Relaxed structures: ScGaAl2N4

In ScGaAl2N4, every Sc atom was replaced by Y or In. Each began in the structure of ScGaAl2N4, and the atoms and the lattice relaxed within its symmetry.

ScGaAl2N4 (P-42m), relaxed in PBE (ABINIT):
{"group": "P-42m", "cell": {"a": 4.546, "c": 4.603}, "sites": [["Al", "2f", 0, 0.5, 0.5], ["Ga", "1a", 0, 0, 0], ["N", "4n", 0.2433, 0.2433, 0.7302], ["Sc", "1d", 0.5, 0.5, 0]]}

YGaAl2N4 (P-42m), relaxed in PBE (ABINIT):
{"group": "P-42m", "cell": {"a": 4.641, "c": 4.728}, "sites": [["Al", "2f", 0, 0.5, 0.5], ["Ga", "1a", 0, 0, 0], ["N", "4n", 0.2338, 0.2338, 0.7201], ["Y", "1d", 0.5, 0.5, 0]]}
